Sb2AlP2As (Cm)

This crystal was built from In2GaP2As (Cm; itself made from InP by substitution) by replacing In by Sb, then replacing Ga by Al.

How was it computed?
We optimised the atoms and lattice with plane-wave PBE+D3(BJ) in VASP, keeping the symmetry. We then ran r2SCAN+D3(BJ) (VASP) on the result. For comparison we relaxed it with the machine-learned potential MACE-MPA-0+D3(BJ).

Computing times, on virtual CPUs of a shared server
Method | k-points | One run
PBE+D3(BJ) (VASP) | 9×9×4 | 4.1 min on 4 CPUs
r2SCAN+D3(BJ) (VASP) | 9×9×4 | 3.8 min on 6 CPUs
MACE-MPA-0+D3(BJ) | n/a | under 1 s on 1 CPU
One run is the wall time to compute the 12-atom cell from scratch, at fixed geometry with those k-points, plus any analysis of its bands, orbitals and charges, which differs between methods.

A machine-learned potential finds that this structure, once disturbed, distorts and gains at least 27 meV per atom. The formation energy's elemental references include orthorhombic P.

Where are the atoms?
data_Sb2AlP2As
_symmetry_space_group_name_H-M 'Cm'
_symmetry_Int_Tables_number 8
_cell_length_a 17.43
_cell_length_b 3.808
_cell_length_c 9.649
_cell_angle_alpha 90
_cell_angle_beta 92.85
_cell_angle_gamma 90
loop_
_atom_site_label
_atom_site_fract_x
_atom_site_fract_y
_atom_site_fract_z
P1 0.1337 0 0.8605
P2 0.5238 0 0.1111
P3 0.8068 0 0.0582
P4 0.7482 0 0.5711
Al1 0.5605 0 0.8777
Al2 0.178 0 0.6331
As1 0.4348 0 0.743
As2 0.0746 0 0.4451
Sb1 0.2968 0 0.8799
Sb2 0.6535 0 0.3187
Sb3 0.9397 0 0.1942
Sb4 0.8996 0 0.5573

What is known of its stability?
At 0 K, MACE-MPA-0+D3(BJ) finds a vibration that is very soft or unstable. In PBE+D3(BJ) it is unstable against its elements.

What does the calculation predict?
Method | Band gap (eV) | Formation energy (eV/atom) | Volume per atom (Å³)
PBE+D3(BJ) | 0.26 | 0.061 | 26.65
MACE-MPA-0+D3(BJ) | n/a | 0.050 | 26.28
r2SCAN+D3(BJ) | 0.41 | n/a | n/a